Relaxed structures: Ta2Mo3S10

One point defect at a time was put into a sheet of Ta2Mo3S10: S vacancy (site 1 of 5); S-on-Mo antisite (site 3 of 3); Mo-on-Ta antisite (site 2 of 2). The perfect cell has 30 atoms. Its lattice was held, and the atoms relaxed.

A sheet of Ta2Mo3S10, relaxed in r2SCAN:
30
Lattice="14.2201 -0.0007 0 -0.7488 6.4843 0 0 0 16.1579" pbc="T T F"
S 0.743 1.728 6.55
S 6.369 2.378 6.527
S 12.022 3.031 6.527
S 0.369 4.97 6.55
S 5.995 5.62 6.527
S 11.648 6.273 6.527
S 3.694 0.427 6.55
S 9.343 1.079 6.553
S 3.319 3.669 6.55
S 8.969 4.321 6.553
Mo 0.032 0.003 8.078
Ta 5.622 0.649 8.078
Ta 11.266 1.301 8.078
Mo 2.573 1.94 8.078
Mo 8.221 2.592 8.078
Mo -0.343 3.246 8.078
Ta 5.248 3.891 8.078
Ta 10.891 4.543 8.078
Mo 2.199 5.182 8.078
Mo 7.846 5.834 8.078
S 3.694 0.427 9.606
S 9.343 1.079 9.603
S 0.743 1.728 9.606
S 6.369 2.378 9.629
S 12.022 3.031 9.63
S 3.319 3.669 9.606
S 8.969 4.321 9.603
S 0.369 4.97 9.606
S 5.995 5.62 9.629
S 11.648 6.273 9.63

A sheet of Ta2Mo3S10, relaxed in PBEsol (doubtful: it relaxed to a cell whose proportions differ from the given one's by over 8%):
30
Lattice="14.0316 -0.0015 0 -0.7392 6.4017 0 0 0 16.1579" pbc="T T F"
S 3.639 0.42 6.541
S 9.217 1.064 6.545
S 0.733 1.706 6.544
S 6.289 2.348 6.521
S 11.868 2.993 6.518
S 3.27 3.621 6.541
S 8.847 4.265 6.545
S 0.363 4.907 6.544
S 5.919 5.549 6.521
S 11.499 6.194 6.518
Mo 0.032 0.004 8.078
Ta 5.541 0.639 8.078
Ta 11.113 1.283 8.078
Mo 2.541 1.915 8.078
Mo 8.115 2.559 8.078
Mo -0.338 3.205 8.078
Ta 5.171 3.84 8.078
Ta 10.743 4.484 8.078
Mo 2.171 5.116 8.078
Mo 7.745 5.76 8.078
S 3.639 0.42 9.615
S 9.217 1.064 9.611
S 0.733 1.706 9.612
S 6.289 2.348 9.635
S 11.868 2.993 9.638
S 3.27 3.621 9.615
S 8.847 4.265 9.611
S 0.363 4.907 9.612
S 5.919 5.549 9.635
S 11.499 6.194 9.638

A sheet of Ta2Mo3S10, relaxed in r2SCAN+D3(BJ)-ATM:
30
Lattice="14.1733 -0.0007 0 -0.7463 6.463 0 0 0 16.1579" pbc="T T F"
S 3.681 0.425 6.548
S 0.741 1.723 6.548
S 6.348 2.37 6.525
S 11.983 3.021 6.525
S 3.308 3.657 6.548
S 0.367 4.954 6.548
S 5.975 5.602 6.525
S 11.61 6.253 6.525
S 9.312 1.075 6.551
S 8.939 4.307 6.551
Mo 0.032 0.004 8.078
Ta 5.603 0.647 8.078
Ta 11.229 1.296 8.078
Mo 2.565 1.933 8.078
Mo 8.194 2.584 8.078
Mo -0.341 3.235 8.078
Ta 5.23 3.878 8.078
Ta 10.856 4.528 8.078
Mo 2.192 5.165 8.078
Mo 7.821 5.815 8.078
S 3.681 0.425 9.608
S 9.312 1.075 9.605
S 0.741 1.723 9.609
S 6.348 2.37 9.631
S 11.983 3.021 9.632
S 3.308 3.657 9.608
S 8.939 4.307 9.605
S 0.367 4.954 9.609
S 5.975 5.602 9.631
S 11.61 6.253 9.632

A neutral S vacancy (site 1 of 5) in a sheet of Ta2Mo3S10, 30-atom cell, relaxed in r2SCAN:
29
Lattice="14.2201 -0.0007 0 -0.7488 6.4843 0 0 0 16.1579" pbc="T T F"
S 5.947 5.615 6.396
S 3.637 0.395 6.481
S 9.401 1.074 6.524
S 12.049 3.032 6.543
S 3.258 3.686 6.482
S 9.028 4.34 6.525
S 11.673 6.277 6.548
S 0.744 1.729 6.563
S 0.363 4.969 6.559
S 6.358 2.377 6.903
Ta 5.502 0.5 7.995
Mo 8.357 2.609 8.043
Ta 5.098 4.01 7.996
Mo 7.825 5.831 8.027
Mo 0.053 0 8.102
Ta 11.284 1.305 8.098
Mo 2.599 1.943 8.06
Mo -0.326 3.253 8.103
Ta 10.914 4.543 8.099
Mo 2.198 5.181 8.082
S 3.713 0.444 9.616
S 9.317 1.069 9.583
S 0.783 1.733 9.618
S 3.343 3.655 9.617
S 8.946 4.327 9.582
S 0.391 4.973 9.637
S 5.971 5.619 9.604
S 11.663 6.277 9.649
S 12.038 3.031 9.655

A neutral S vacancy (site 1 of 5) in a sheet of Ta2Mo3S10, 30-atom cell, relaxed in PBEsol (doubtful: it relaxed to a cell whose proportions differ from the given one's by over 8%):
29
Lattice="14.0316 -0.0015 0 -0.7392 6.4017 0 0 0 16.1579" pbc="T T F"
S 5.892 5.547 6.427
S 3.619 0.393 6.491
S 9.234 1.078 6.547
S 3.245 3.643 6.49
S 8.869 4.256 6.548
S 0.721 1.706 6.569
S 6.298 2.35 6.613
S 11.861 2.991 6.571
S 0.353 4.904 6.571
S 11.495 6.193 6.555
Ta 5.507 0.59 7.977
Ta 5.127 3.883 7.976
Mo 7.723 5.756 8.042
Mo 0.042 0.001 8.113
Ta 11.107 1.267 8.129
Mo 2.577 1.919 8.051
Mo 8.139 2.563 8.083
Mo -0.331 3.209 8.118
Ta 10.737 4.498 8.13
Mo 2.19 5.117 8.079
S 3.702 0.447 9.592
S 9.148 1.069 9.612
S 0.787 1.711 9.622
S 3.339 3.608 9.593
S 8.783 4.246 9.612
S 0.402 4.913 9.641
S 5.894 5.547 9.578
S 11.869 2.991 9.674
S 11.509 6.195 9.686

A neutral S vacancy (site 1 of 5) in a sheet of Ta2Mo3S10, 30-atom cell, relaxed in r2SCAN+D3(BJ)-ATM:
29
Lattice="14.1733 -0.0007 0 -0.7463 6.463 0 0 0 16.1579" pbc="T T F"
S 5.928 5.596 6.395
S 3.626 0.394 6.48
S 9.369 1.071 6.522
S 12.009 3.022 6.542
S 3.248 3.674 6.481
S 8.997 4.325 6.523
S 11.634 6.257 6.547
S 0.741 1.723 6.562
S 0.362 4.953 6.558
S 6.338 2.369 6.886
Ta 5.487 0.503 7.995
Mo 8.325 2.599 8.042
Ta 5.085 3.993 7.996
Mo 7.799 5.812 8.027
Mo 0.053 0.001 8.103
Ta 11.245 1.301 8.099
Mo 2.592 1.937 8.06
Mo -0.326 3.242 8.104
Ta 10.876 4.528 8.1
Mo 2.192 5.164 8.083
S 3.703 0.443 9.618
S 9.283 1.066 9.585
S 0.781 1.727 9.621
S 3.334 3.643 9.619
S 8.913 4.311 9.585
S 0.39 4.957 9.64
S 5.952 5.6 9.605
S 11.998 3.021 9.658
S 11.624 6.256 9.652

A neutral S-on-Mo antisite (site 3 of 3) in a sheet of Ta2Mo3S10, 30-atom cell, relaxed in r2SCAN:
30
Lattice="14.2201 -0.0007 0 -0.7488 6.4843 0 0 0 16.1579" pbc="T T F"
S 11.396 6.245 6.405
S 3.715 0.423 6.526
S 0.766 1.792 6.534
S 6.317 2.373 6.508
S 3.356 3.676 6.521
S 0.399 4.907 6.534
S 5.994 5.622 6.527
S 9.274 1.114 6.553
S 12.035 3.032 6.573
S 8.911 4.274 6.554
S 0.804 0.101 8.078
Ta 5.605 0.65 8.078
Ta 11.196 1.18 8.078
Mo 2.627 1.969 8.078
Mo 8.137 2.583 8.078
Mo -0.315 3.249 8.078
Ta 5.224 3.89 8.078
Ta 10.798 4.642 8.078
Mo 2.248 5.16 8.078
Mo 7.846 5.837 8.078
S 3.715 0.423 9.63
S 9.274 1.114 9.604
S 0.766 1.792 9.622
S 6.317 2.373 9.648
S 12.035 3.032 9.583
S 3.356 3.676 9.635
S 8.911 4.274 9.602
S 0.399 4.907 9.622
S 5.994 5.622 9.629
S 11.396 6.245 9.751

A neutral S-on-Mo antisite (site 3 of 3) in a sheet of Ta2Mo3S10, 30-atom cell, relaxed in PBEsol (doubtful: it relaxed to a cell whose proportions differ from the given one's by over 8%):
30
Lattice="14.0316 -0.0015 0 -0.7392 6.4017 0 0 0 16.1579" pbc="T T F"
S 11.258 6.165 6.391
S 3.658 0.417 6.522
S 9.159 1.096 6.549
S 0.746 1.76 6.533
S 6.244 2.345 6.5
S 3.3 3.627 6.514
S 0.38 4.854 6.535
S 5.917 5.549 6.522
S 11.878 2.991 6.558
S 8.8 4.224 6.55
S 0.771 0.096 8.078
Ta 5.533 0.644 8.078
Ta 11.062 1.176 8.078
Mo 2.587 1.94 8.078
Mo 8.043 2.551 8.078
Mo -0.328 3.205 8.078
Ta 5.151 3.838 8.078
Ta 10.674 4.573 8.078
Mo 2.212 5.098 8.078
Mo 7.741 5.762 8.078
S 3.658 0.417 9.634
S 9.159 1.096 9.608
S 0.746 1.76 9.623
S 11.878 2.991 9.598
S 3.3 3.627 9.642
S 8.8 4.224 9.606
S 0.38 4.854 9.622
S 5.917 5.549 9.635
S 6.244 2.345 9.656
S 11.258 6.165 9.765

A neutral S-on-Mo antisite (site 3 of 3) in a sheet of Ta2Mo3S10, 30-atom cell, relaxed in r2SCAN+D3(BJ)-ATM:
30
Lattice="14.1733 -0.0007 0 -0.7463 6.463 0 0 0 16.1579" pbc="T T F"
S 11.367 6.225 6.404
S 3.702 0.422 6.524
S 0.76 1.783 6.533
S 6.297 2.365 6.506
S 3.343 3.663 6.519
S 0.394 4.894 6.533
S 5.974 5.603 6.525
S 9.245 1.11 6.551
S 11.995 3.021 6.571
S 8.883 4.26 6.552
S 0.796 0.099 8.078
Ta 5.587 0.647 8.078
Ta 11.162 1.177 8.078
Mo 2.616 1.963 8.078
Mo 8.112 2.574 8.078
Mo -0.316 3.238 8.078
Ta 5.206 3.877 8.078
Ta 10.766 4.627 8.078
Mo 2.239 5.144 8.078
Mo 7.821 5.818 8.078
S 3.702 0.422 9.632
S 9.245 1.11 9.605
S 0.76 1.783 9.623
S 11.995 3.021 9.585
S 3.343 3.663 9.637
S 8.883 4.26 9.604
S 0.394 4.894 9.623
S 5.974 5.603 9.631
S 6.297 2.365 9.65
S 11.367 6.225 9.753

A neutral Mo-on-Ta antisite (site 2 of 2) in a sheet of Ta2Mo3S10, 30-atom cell, relaxed in r2SCAN:
30
Lattice="14.2201 -0.0007 0 -0.7488 6.4843 0 0 0 16.1579" pbc="T T F"
S 6.4 2.379 6.523
S 11.996 3.004 6.54
S 8.977 4.322 6.543
S 6.017 5.626 6.538
S 11.619 6.292 6.539
S 3.698 0.418 6.555
S 9.385 1.084 6.557
S 0.739 1.729 6.554
S 3.32 3.678 6.559
S 0.331 4.966 6.555
Mo -0.001 0.017 8.078
Ta 5.627 0.666 8.078
Mo 11.247 1.296 8.078
Mo 2.584 1.942 8.078
Mo 8.261 2.58 8.078
Mo -0.373 3.225 8.078
Ta 5.272 3.879 8.078
Ta 10.859 4.54 8.078
Mo 2.17 5.177 8.078
Mo 7.885 5.855 8.078
S 3.698 0.418 9.602
S 9.385 1.084 9.6
S 0.739 1.729 9.602
S 6.4 2.379 9.633
S 11.996 3.004 9.616
S 3.32 3.678 9.597
S 8.977 4.322 9.613
S 0.331 4.966 9.601
S 6.017 5.626 9.618
S 11.619 6.292 9.617

A neutral Mo-on-Ta antisite (site 2 of 2) in a sheet of Ta2Mo3S10, 30-atom cell, relaxed in PBEsol (doubtful: it relaxed to a cell whose proportions differ from the given one's by over 8%):
30
Lattice="14.0316 -0.0015 0 -0.7392 6.4017 0 0 0 16.1579" pbc="T T F"
S 3.641 0.414 6.547
S 9.265 1.07 6.55
S 0.725 1.706 6.547
S 6.319 2.348 6.521
S 11.84 2.963 6.53
S 8.856 4.266 6.536
S 0.327 4.903 6.55
S 5.945 5.555 6.529
S 11.466 6.215 6.53
S 3.27 3.628 6.551
Mo -0.001 0.016 8.078
Ta 5.547 0.649 8.078
Mo 11.1 1.281 8.078
Mo 2.544 1.917 8.078
Mo 8.153 2.546 8.078
Mo -0.369 3.185 8.078
Ta 5.195 3.836 8.078
Ta 10.718 4.481 8.078
Mo 2.146 5.112 8.078
Mo 7.782 5.781 8.078
S 3.641 0.414 9.609
S 9.265 1.07 9.607
S 0.725 1.706 9.609
S 6.319 2.348 9.636
S 11.84 2.963 9.626
S 3.27 3.628 9.605
S 8.856 4.266 9.62
S 0.327 4.903 9.606
S 5.945 5.555 9.627
S 11.466 6.215 9.626

A neutral Mo-on-Ta antisite (site 2 of 2) in a sheet of Ta2Mo3S10, 30-atom cell, relaxed in r2SCAN+D3(BJ)-ATM:
30
Lattice="14.1733 -0.0007 0 -0.7463 6.463 0 0 0 16.1579" pbc="T T F"
S 6.379 2.371 6.521
S 11.957 2.994 6.538
S 8.948 4.308 6.541
S 5.997 5.608 6.536
S 11.581 6.272 6.537
S 3.684 0.416 6.553
S 9.355 1.081 6.554
S 0.737 1.723 6.551
S 3.309 3.666 6.556
S 0.33 4.95 6.553
Mo 0 0.017 8.078
Ta 5.608 0.663 8.078
Mo 11.21 1.292 8.078
Mo 2.575 1.936 8.078
Mo 8.234 2.572 8.078
Mo -0.371 3.214 8.078
Ta 5.253 3.867 8.078
Ta 10.824 4.525 8.078
Mo 2.163 5.16 8.078
Mo 7.86 5.836 8.078
S 3.684 0.416 9.604
S 9.355 1.081 9.602
S 0.737 1.723 9.605
S 6.379 2.371 9.635
S 11.957 2.994 9.619
S 3.309 3.666 9.6
S 8.948 4.308 9.615
S 0.33 4.95 9.604
S 5.997 5.608 9.62
S 11.581 6.272 9.619
